Relaxed structures: GeSiN2O

The amount of Bi in GeSiN2O was varied, by putting it in place of one Ge atom in cells of 30 and 20 atoms. In each cell the atoms and the lattice relaxed.

Bi substituting for Ge in GeSiN2O (Cm), 16.7% Bi, spin-polarized, relaxed in PBE (VASP):
30
Lattice="2.8887 4.7375 -5.1752 2.8802 -4.5789 -5.0361 -5.6451 0.0711 -5.0357" pbc="T T T"
N -0.722 -1.785 -12.117
N -0.713 2.011 -12.124
O 1.514 0.152 -11.482
Ge -1.894 -2.948 -11.27
Ge 0.881 -1.494 -11.258
Ge 0.922 1.823 -11.296
Ge -1.905 3.159 -11.304
N -2.234 -2.384 -9.505
N 0.665 -2.051 -9.486
N 0.666 2.294 -9.509
N -2.166 2.587 -9.545
O -0.984 0.091 -9.099
O 4.767 0.063 -9.115
Si -0.877 -1.535 -8.764
Si -0.836 1.718 -8.809
N 2.167 -2.867 -7.145
N -0.83 -1.838 -7.079
N -0.76 2.045 -7.107
N 2.065 3.226 -7.073
O 1.779 0.577 -6.933
O -4.022 0.026 -6.285
Ge 0.897 2.007 -6.337
Bi 1.051 -1.299 -6.141
N 0.649 2.209 -4.517
N 0.576 -2.248 -4.2
O -0.947 0.003 -4.242
Si -0.847 1.607 -3.816
Si 1.987 3.035 -3.748
Si 1.964 -3.069 -3.614
Si -0.888 -1.548 -3.632

Bi substituting for Ge in GeSiN2O (Cm), 25% Bi, spin-polarized, relaxed in PBE (VASP):
20
Lattice="-5.6723 -0.0006 0.0657 2.778 -4.8285 5.1844 2.778 4.5649 4.9441" pbc="T T T"
O -1.009 -0.115 0.887
N -0.749 1.627 2.98
N -3.704 2.635 3.069
N -3.724 -2.856 3.242
N -0.921 -1.672 3.216
O 1.53 -0.149 3.892
Ge 0.842 1.486 3.905
Ge -2.057 -2.912 3.975
Ge 0.751 -1.747 4.036
Bi -1.837 3.186 4.027
N 0.406 2.042 5.684
N -2.266 -2.751 5.798
N 0.56 -2.382 5.797
N 3.222 2.129 5.828
O -1.067 -0.269 6.221
Si 1.786 2.885 6.419
Si 1.904 -3.321 6.451
Si -1.034 1.351 6.5
Si -0.955 -1.886 6.568
O 1.546 0.214 8.267
